Relaxed structures: BaSrTi2O6

In BaSrTi2O6, one Ti atom in 6 (site 1 of 2) was replaced by Zr or Sb. All runs used one cell of 30 atoms, in which the atoms and the lattice relaxed.

BaSrTi2O6 (R3m), relaxed in PBEsol (VASP):
{"group": "R3m", "cell": {"a": 5.584, "c": 13.712}, "sites": [["Ba", "3a", 0, 0, 0.9991], ["O", "9b", 0.0005, 0.5002, 0.9934], ["O", "9b", 0.0022, 0.5011, 0.4943], ["Sr", "3a", 0, 0, 0.5022], ["Ti", "3a", 0, 0, 0.2534], ["Ti", "3a", 0, 0, 0.7535]]}

Zr substituting for Ti (site 1 of 2) in BaSrTi2O6 (R3m), 1 in 6, relaxed in PBEsol (VASP):
30
Lattice="2.8136 -4.8734 0 2.8136 4.8734 0 0 0 13.8046" pbc="T T T"
Ba 0 0 0.084
O 2.814 0.009 0.115
O 1.415 2.432 0.115
O 4.213 2.432 0.115
Ti 2.814 1.624 1.164
Sr 2.814 -1.624 2.338
O 1.398 0.807 2.377
O 4.229 0.807 2.377
O 2.814 3.259 2.377
Ti 0 0 3.436
Ba 2.814 1.624 4.612
O 2.814 -3.247 4.654
O 1.409 -0.813 4.654
O 4.218 -0.813 4.654
Ti 2.814 -1.624 5.718
Sr 0 0 6.818
O 1.409 -2.435 6.919
O 4.218 -2.435 6.919
O 2.814 -0.002 6.919
Ti 2.814 1.624 7.984
Ba 2.814 -1.624 9.16
O 1.459 0.842 9.207
O 4.168 0.842 9.207
O 2.814 3.189 9.207
Zr 0 0 10.352
O 2.814 -3.2 11.637
O 1.449 -0.837 11.637
O 4.178 -0.837 11.637
Sr 2.814 1.624 11.552
Ti 2.814 -1.624 12.712

Sb substituting for Ti (site 1 of 2) in BaSrTi2O6 (R3m), 1 in 6, spin-polarized, relaxed in PBEsol (VASP):
30
Lattice="2.8037 -4.8561 0 2.8037 4.8561 0 0 0 13.7592" pbc="T T T"
O 1.413 -2.422 0.036
O 4.194 -2.422 0.036
O 2.804 -0.013 0.036
Ba 0 0 0.086
Ti 2.804 1.619 1.248
O 1.406 0.812 2.332
O 4.201 0.812 2.332
O 2.804 3.232 2.332
Sr 2.804 -1.619 2.371
Ti 0 0 3.477
O 2.804 -3.234 4.629
O 1.405 -0.811 4.629
O 4.202 -0.811 4.629
Ba 2.804 1.619 4.605
Ti 2.804 -1.619 5.716
Sr 0 0 6.839
O 2.804 0.015 6.919
O 1.415 2.421 6.919
O 4.193 2.421 6.919
Ti 2.804 1.619 7.95
Ba 2.804 -1.619 9.18
O 1.407 0.812 9.211
O 4.201 0.812 9.211
O 2.804 3.232 9.211
Sb 0 0 10.357
O 2.804 -3.234 11.508
O 1.405 -0.811 11.508
O 4.203 -0.811 11.508
Sr 2.804 1.619 11.559
Ti 2.804 -1.619 12.771
